Relaxed structures: Sr3CdF8

In Sr3CdF8, one Cd atom in 4 was replaced by Ca or Hg. All runs used one cell of 48 atoms, in which the atoms and the lattice relaxed.

Sr3CdF8 (Pm-3m), relaxed in AM05 (SIESTA):
{"group": "Pm-3m", "cell": {"a": 5.707}, "sites": [["Cd", "1a", 0, 0, 0], ["F", "8g", 0.2436, 0.2436, 0.2436], ["Sr", "3c", 0, 0.5, 0.5]]}

Ca substituting for Cd in Sr3CdF8 (Pm-3m), 1 in 4, relaxed in PBE (GPAW):
{"group": "Im-3m", "cell": {"a": 11.537}, "sites": [["Ca", "2a", 0, 0, 0], ["Cd", "6b", 0, 0, 0.5], ["F", "16f", 0.1223, 0.1223, 0.1223], ["F", "48k", 0.1217, 0.1217, 0.3783], ["Sr", "24h", 0, 0.2502, 0.2502]]}

Ca substituting for Cd in Sr3CdF8 (Pm-3m), 1 in 4, relaxed in AM05 (SIESTA):
{"group": "Im-3m", "cell": {"a": 11.422}, "sites": [["Ca", "2a", 0, 0, 0], ["Cd", "6b", 0, 0, 0.5], ["F", "16f", 0.1223, 0.1223, 0.1223], ["F", "48k", 0.1217, 0.1217, 0.3783], ["Sr", "24h", 0, 0.2503, 0.2503]]}

Hg substituting for Cd in Sr3CdF8 (Pm-3m), 1 in 4, relaxed in PBE (GPAW):
{"group": "Im-3m", "cell": {"a": 11.554}, "sites": [["Cd", "6b", 0, 0, 0.5], ["F", "16f", 0.1243, 0.1243, 0.1243], ["F", "48k", 0.1216, 0.3784, 0.3784], ["Hg", "2a", 0, 0, 0], ["Sr", "24h", 0, 0.2508, 0.2508]]}

Hg substituting for Cd in Sr3CdF8 (Pm-3m), 1 in 4, relaxed in AM05 (SIESTA):
{"group": "Im-3m", "cell": {"a": 11.432}, "sites": [["Cd", "6b", 0, 0, 0.5], ["F", "16f", 0.1238, 0.1238, 0.1238], ["F", "48k", 0.1216, 0.3784, 0.3784], ["Hg", "2a", 0, 0, 0], ["Sr", "24h", 0, 0.2506, 0.2506]]}
